Relaxed structures: YNi3Cu2

Biaxial strain was applied to YNi3Cu2 in the (0001) plane. Positive strain is tensile. Indices refer to the conventional cell of the ordered crystal (P6/mmm). The atoms and the rest of the lattice relaxed, so that the only stress is the imposed one.

YNi3Cu2 (P6/mmm), relaxed in WC (Quantum ESPRESSO):
{"group": "P6/mmm", "cell": {"a": 4.882, "c": 3.913}, "sites": [["Cu", "2c", "1/3", "2/3", 0], ["Ni", "3g", 0, 0.5, 0.5], ["Y", "1a", 0, 0, 0]]}

YNi3Cu2 (P6/mmm), relaxed in vdW-DF3-opt2 (Quantum ESPRESSO):
{"group": "P6/mmm", "cell": {"a": 4.902, "c": 3.929}, "sites": [["Cu", "2c", "1/3", "2/3", 0], ["Ni", "3g", 0, 0.5, 0.5], ["Y", "1a", 0, 0, 0]]}

YNi3Cu2 (P6/mmm), relaxed in HSE12s+SOC (our DFT code):
{"group": "P6/mmm", "cell": {"a": 4.938, "c": 3.942}, "sites": [["Cu", "2c", "1/3", "2/3", 0], ["Ni", "3g", 0, 0.5, 0.5], ["Y", "1a", 0, 0, 0]]}

YNi3Cu2 (P6/mmm), -0.75% biaxial strain in the (0001) plane, relaxed in r2SCAN (our DFT code):
{"group": "P6/mmm", "cell": {"a": 4.871, "c": 3.945}, "sites": [["Cu", "2c", "1/3", "2/3", 0], ["Ni", "3g", 0, 0.5, 0.5], ["Y", "1a", 0, 0, 0]]}

YNi3Cu2 (P6/mmm), -0.75% biaxial strain in the (0001) plane, relaxed in PBEsol (our DFT code):
{"group": "P6/mmm", "cell": {"a": 4.844, "c": 3.93}, "sites": [["Cu", "2c", "1/3", "2/3", 0], ["Ni", "3g", 0, 0.5, 0.5], ["Y", "1a", 0, 0, 0]]}

YNi3Cu2 (P6/mmm), -0.75% biaxial strain in the (0001) plane, relaxed in WC (Quantum ESPRESSO):
{"group": "P6/mmm", "cell": {"a": 4.845, "c": 3.933}, "sites": [["Cu", "2c", "1/3", "2/3", 0], ["Ni", "3g", 0, 0.5, 0.5], ["Y", "1a", 0, 0, 0]]}

YNi3Cu2 (P6/mmm), -0.75% biaxial strain in the (0001) plane, relaxed in vdW-DF3-opt2 (Quantum ESPRESSO):
{"group": "P6/mmm", "cell": {"a": 4.865, "c": 3.949}, "sites": [["Cu", "2c", "1/3", "2/3", 0], ["Ni", "3g", 0, 0.5, 0.5], ["Y", "1a", 0, 0, 0]]}

YNi3Cu2 (P6/mmm), -0.75% biaxial strain in the (0001) plane, relaxed in r2SCAN+rVV10 (our DFT code):
{"group": "P6/mmm", "cell": {"a": 4.852, "c": 3.932}, "sites": [["Cu", "2c", "1/3", "2/3", 0], ["Ni", "3g", 0, 0.5, 0.5], ["Y", "1a", 0, 0, 0]]}

YNi3Cu2 (P6/mmm), -0.75% biaxial strain in the (0001) plane, relaxed in HSE06 (our DFT code):
{"group": "P6/mmm", "cell": {"a": 4.9, "c": 3.959}, "sites": [["Cu", "2c", "1/3", "2/3", 0], ["Ni", "3g", 0, 0.5, 0.5], ["Y", "1a", 0, 0, 0]]}

YNi3Cu2 (P6/mmm), -0.75% biaxial strain in the (0001) plane, relaxed in HSE12s+SOC (our DFT code):
{"group": "P6/mmm", "cell": {"a": 4.901, "c": 3.97}, "sites": [["Cu", "2c", "1/3", "2/3", 0], ["Ni", "3g", 0, 0.5, 0.5], ["Y", "1a", 0, 0, 0]]}

YNi3Cu2 (P6/mmm), +0.75% biaxial strain in the (0001) plane, relaxed in r2SCAN (our DFT code):
{"group": "P6/mmm", "cell": {"a": 4.945, "c": 3.904}, "sites": [["Cu", "2c", "1/3", "2/3", 0], ["Ni", "3g", 0, 0.5, 0.5], ["Y", "1a", 0, 0, 0]]}

YNi3Cu2 (P6/mmm), +0.75% biaxial strain in the (0001) plane, relaxed in PBEsol (our DFT code):
{"group": "P6/mmm", "cell": {"a": 4.917, "c": 3.89}, "sites": [["Cu", "2c", "1/3", "2/3", 0], ["Ni", "3g", 0, 0.5, 0.5], ["Y", "1a", 0, 0, 0]]}

YNi3Cu2 (P6/mmm), +0.75% biaxial strain in the (0001) plane, relaxed in WC (Quantum ESPRESSO):
{"group": "P6/mmm", "cell": {"a": 4.919, "c": 3.893}, "sites": [["Cu", "2c", "1/3", "2/3", 0], ["Ni", "3g", 0, 0.5, 0.5], ["Y", "1a", 0, 0, 0]]}

YNi3Cu2 (P6/mmm), +0.75% biaxial strain in the (0001) plane, relaxed in vdW-DF3-opt2 (Quantum ESPRESSO):
{"group": "P6/mmm", "cell": {"a": 4.939, "c": 3.909}, "sites": [["Cu", "2c", "1/3", "2/3", 0], ["Ni", "3g", 0, 0.5, 0.5], ["Y", "1a", 0, 0, 0]]}

YNi3Cu2 (P6/mmm), +0.75% biaxial strain in the (0001) plane, relaxed in r2SCAN+rVV10 (our DFT code):
{"group": "P6/mmm", "cell": {"a": 4.925, "c": 3.891}, "sites": [["Cu", "2c", "1/3", "2/3", 0], ["Ni", "3g", 0, 0.5, 0.5], ["Y", "1a", 0, 0, 0]]}

YNi3Cu2 (P6/mmm), +0.75% biaxial strain in the (0001) plane, relaxed in HSE06 (our DFT code):
{"group": "P6/mmm", "cell": {"a": 4.975, "c": 3.92}, "sites": [["Cu", "2c", "1/3", "2/3", 0], ["Ni", "3g", 0, 0.5, 0.5], ["Y", "1a", 0, 0, 0]]}

YNi3Cu2 (P6/mmm), +0.75% biaxial strain in the (0001) plane, relaxed in HSE12s+SOC (our DFT code):
{"group": "P6/mmm", "cell": {"a": 4.975, "c": 3.921}, "sites": [["Cu", "2c", "1/3", "2/3", 0], ["Ni", "3g", 0, 0.5, 0.5], ["Y", "1a", 0, 0, 0]]}

YNi3Cu2 (P6/mmm), +1.5% biaxial strain in the (0001) plane, relaxed in r2SCAN (our DFT code):
{"group": "P6/mmm", "cell": {"a": 4.982, "c": 3.884}, "sites": [["Cu", "2c", "1/3", "2/3", 0], ["Ni", "3g", 0, 0.5, 0.5], ["Y", "1a", 0, 0, 0]]}

YNi3Cu2 (P6/mmm), +1.5% biaxial strain in the (0001) plane, relaxed in PBEsol (our DFT code):
{"group": "P6/mmm", "cell": {"a": 4.954, "c": 3.871}, "sites": [["Cu", "2c", "1/3", "2/3", 0], ["Ni", "3g", 0, 0.5, 0.5], ["Y", "1a", 0, 0, 0]]}

YNi3Cu2 (P6/mmm), +1.5% biaxial strain in the (0001) plane, relaxed in WC (Quantum ESPRESSO):
{"group": "P6/mmm", "cell": {"a": 4.955, "c": 3.873}, "sites": [["Cu", "2c", "1/3", "2/3", 0], ["Ni", "3g", 0, 0.5, 0.5], ["Y", "1a", 0, 0, 0]]}

YNi3Cu2 (P6/mmm), +1.5% biaxial strain in the (0001) plane, relaxed in vdW-DF3-opt2 (Quantum ESPRESSO):
{"group": "P6/mmm", "cell": {"a": 4.976, "c": 3.889}, "sites": [["Cu", "2c", "1/3", "2/3", 0], ["Ni", "3g", 0, 0.5, 0.5], ["Y", "1a", 0, 0, 0]]}

YNi3Cu2 (P6/mmm), +1.5% biaxial strain in the (0001) plane, relaxed in r2SCAN+rVV10 (our DFT code):
{"group": "P6/mmm", "cell": {"a": 4.962, "c": 3.871}, "sites": [["Cu", "2c", "1/3", "2/3", 0], ["Ni", "3g", 0, 0.5, 0.5], ["Y", "1a", 0, 0, 0]]}

YNi3Cu2 (P6/mmm), +1.5% biaxial strain in the (0001) plane, relaxed in HSE06 (our DFT code):
{"group": "P6/mmm", "cell": {"a": 5.012, "c": 3.901}, "sites": [["Cu", "2c", "1/3", "2/3", 0], ["Ni", "3g", 0, 0.5, 0.5], ["Y", "1a", 0, 0, 0]]}

YNi3Cu2 (P6/mmm), +1.5% biaxial strain in the (0001) plane, relaxed in HSE12s+SOC (our DFT code):
{"group": "P6/mmm", "cell": {"a": 5.012, "c": 3.9}, "sites": [["Cu", "2c", "1/3", "2/3", 0], ["Ni", "3g", 0, 0.5, 0.5], ["Y", "1a", 0, 0, 0]]}

YNi3Cu2 (P6/mmm), +1.5% biaxial strain in the (0001) plane, other dimensions held, relaxed in r2SCAN (our DFT code):
{"group": "P6/mmm", "cell": {"a": 4.982, "c": 3.925}, "sites": [["Cu", "2c", "1/3", "2/3", 0], ["Ni", "3g", 0, 0.5, 0.5], ["Y", "1a", 0, 0, 0]]}

YNi3Cu2 (P6/mmm), +1.5% biaxial strain in the (0001) plane, other dimensions held, relaxed in PBEsol (our DFT code):
{"group": "P6/mmm", "cell": {"a": 4.954, "c": 3.91}, "sites": [["Cu", "2c", "1/3", "2/3", 0], ["Ni", "3g", 0, 0.5, 0.5], ["Y", "1a", 0, 0, 0]]}

YNi3Cu2 (P6/mmm), +1.5% biaxial strain in the (0001) plane, other dimensions held, relaxed in WC (Quantum ESPRESSO):
{"group": "P6/mmm", "cell": {"a": 4.955, "c": 3.913}, "sites": [["Cu", "2c", "1/3", "2/3", 0], ["Ni", "3g", 0, 0.5, 0.5], ["Y", "1a", 0, 0, 0]]}

YNi3Cu2 (P6/mmm), +1.5% biaxial strain in the (0001) plane, other dimensions held, relaxed in vdW-DF3-opt2 (Quantum ESPRESSO):
{"group": "P6/mmm", "cell": {"a": 4.976, "c": 3.929}, "sites": [["Cu", "2c", "1/3", "2/3", 0], ["Ni", "3g", 0, 0.5, 0.5], ["Y", "1a", 0, 0, 0]]}

YNi3Cu2 (P6/mmm), +1.5% biaxial strain in the (0001) plane, other dimensions held, relaxed in r2SCAN+rVV10 (our DFT code):
{"group": "P6/mmm", "cell": {"a": 4.962, "c": 3.912}, "sites": [["Cu", "2c", "1/3", "2/3", 0], ["Ni", "3g", 0, 0.5, 0.5], ["Y", "1a", 0, 0, 0]]}

YNi3Cu2 (P6/mmm), +1.5% biaxial strain in the (0001) plane, other dimensions held, relaxed in HSE06 (our DFT code):
{"group": "P6/mmm", "cell": {"a": 5.012, "c": 3.94}, "sites": [["Cu", "2c", "1/3", "2/3", 0], ["Ni", "3g", 0, 0.5, 0.5], ["Y", "1a", 0, 0, 0]]}

YNi3Cu2 (P6/mmm), +1.5% biaxial strain in the (0001) plane, other dimensions held, relaxed in HSE12s+SOC (our DFT code):
{"group": "P6/mmm", "cell": {"a": 5.012, "c": 3.942}, "sites": [["Cu", "2c", "1/3", "2/3", 0], ["Ni", "3g", 0, 0.5, 0.5], ["Y", "1a", 0, 0, 0]]}
